Relaxed structures: CoNiSi4

In CoNiSi4, every Co atom was replaced by Ru, Pd, Ir or Pt. Each began in the structure of CoNiSi4, and the atoms and the lattice relaxed within its symmetry.

PtNiSi4 (R-3m), held on the lattice of CoNiSi4, relaxed in PBEsol (VASP):
{"group": "R-3m", "cell": {"a": 3.769, "c": 18.509}, "sites": [["Ni", "3b", 0, 0, 0.5], ["Pt", "3a", 0, 0, 0], ["Si", "6c", 0, 0, 0.1303], ["Si", "6c", 0, 0, 0.3815]]}
